Monoclinic Fe4CoGa from first principles

Fe4CoGa was built from Co5Ga (C2/m) by replacing 80% of the Co by Fe in an ordered pattern.

The geometry is from r2SCAN (our DFT code, 500 eV cutoff) under symmetry constraints. Values from the hybrid HSE06 (our DFT code) and PBEsol (our DFT code) follow a separate relaxation.

Computing times, on virtual CPUs of a shared AMD EPYC server
Method | k-points | One run
r2SCAN (our DFT code) | 11×11×7 | 3.8 min on 2 CPUs
r2SCAN (VASP) | 11×11×7 | not given
PBEsol (our DFT code) | 11×11×7 | 3.8 min on 1 CPU
r2SCAN (our DFT code, second run) | 11×11×7 | 2.1 min on 2 CPUs
HSE06 (our DFT code) | 9×9×6 | 3 min on 8 CPUs
PBEsol+DMFT (w2dynamics) | 10×10×10 | not given
One run is the wall time to compute the 6-atom cell from scratch, at fixed geometry with those k-points, plus any analysis of its bands, orbitals and charges, which differs between methods. DMFT's k-points and times are for primitive cells, which can have fewer atoms, and one run covers its bands and all the iterations of its loop.

The cell's proportions changed by 42% as it relaxed. r2SCAN tends to overstate a metal's moments. HSE06 tends to make a metal's bands too wide and its moments too large, so a GGA is often nearer to measurement. The density of states is a broadened average over interpolated bands, and can be 20% or more from the value at the Fermi level itself. Bulk Fe4CoGa was computed with parallel spins. At its relaxed geometry under PBEsol, the lower of two antiparallel starts ends about 110 meV per magnetic atom higher, and no other order was tried.

The crystal is monoclinic (Cm). Its primitive cell in JSON:
{"lattice_angstrom": [[4.2882, -2.0245, -0.5602], [4.2882, 2.0245, -0.5602], [-2.3629, 0.0, 4.4256]], "species": ["Fe", "Fe", "Fe", "Fe", "Co", "Ga"], "fractional": [[0.998, 0.998, 0.0008], [0.3245, 0.3245, 0.1451], [0.3422, 0.3422, 0.6621], [0.6605, 0.6605, 0.339], [0.6722, 0.6722, 0.8477], [0.0026, 0.0026, 0.5053]]}

Method | Formation energy (eV/atom) | Spin moment per atom (μB) | Volume per atom (Å³) | Density of states within 0.4 eV of E_F (states/eV per atom)
r2SCAN | −0.143 | 2.06 | 11.91 | 0.42
HSE06 | −0.231 | 2.23 | 12.52 | 0.29
PBEsol | −0.093 | 1.77 | 11.30 | 0.75

It has no band gap in r2SCAN, and the states at the Fermi level are mainly Fe d. It has none in HSE06 either. Dynamical mean-field theory (PBEsol+DMFT in w2dynamics; U = 7.3 eV and J = 0.88 eV on Co d; U = 6.6 eV and J = 0.82 eV on Fe d) describes the paramagnet at 600 K. Such results depend on U and J. The paramagnet is a bad metal, in which d electrons of Fe scatter too strongly to form quasiparticles, so it has no mass enhancement. It has unscreened d moments of up to 2.1 μB.

At 0 K, the machine-learned potential MACE-MPA-0 finds no imaginary vibration in a supercell of 48 atoms.